Relaxed structures: CaCu5

In CaCu5, one Ca atom in 6 was replaced by Na, Y or Zr. All runs used one cell of 36 atoms, in which the atoms and the lattice relaxed.

Na substituting for Ca in CaCu5 (P6/mmm), 1 in 6, relaxed in PBEsol (VASP):
{"group": "P6/mmm", "cell": {"a": 8.668, "c": 7.998}, "sites": [["Ca", "1b", 0, 0, 0.5], ["Ca", "2c", "1/3", "2/3", 0], ["Ca", "2d", "1/3", "2/3", 0.5], ["Cu", "6i", 0, 0.5, 0.2469], ["Cu", "6j", 0, 0.3265, 0], ["Cu", "6k", 0, 0.3348, 0.5], ["Cu", "12o", 0.1672, 0.3343, 0.2512], ["Na", "1a", 0, 0, 0]]}

Y substituting for Ca in CaCu5 (P6/mmm), 1 in 6, relaxed in PBEsol (VASP):
{"group": "P6/mmm", "cell": {"a": 8.655, "c": 8.039}, "sites": [["Ca", "1b", 0, 0, 0.5], ["Ca", "2c", "1/3", "2/3", 0], ["Ca", "2d", "1/3", "2/3", 0.5], ["Cu", "6i", 0, 0.5, 0.2496], ["Cu", "6j", 0, 0.3321, 0], ["Cu", "6k", 0, 0.3342, 0.5], ["Cu", "12o", 0.1655, 0.3311, 0.2498], ["Y", "1a", 0, 0, 0]]}

Zr substituting for Ca in CaCu5 (P6/mmm), 1 in 6, relaxed in PBEsol (VASP):
{"group": "P6/mmm", "cell": {"a": 8.614, "c": 8.036}, "sites": [["Ca", "1b", 0, 0, 0.5], ["Ca", "2c", "1/3", "2/3", 0], ["Ca", "2d", "1/3", "2/3", 0.5], ["Cu", "6i", 0, 0.5, 0.2457], ["Cu", "6j", 0, 0.323, 0], ["Cu", "6k", 0, 0.337, 0.5], ["Cu", "12o", 0.164, 0.328, 0.2509], ["Zr", "1a", 0, 0, 0]]}
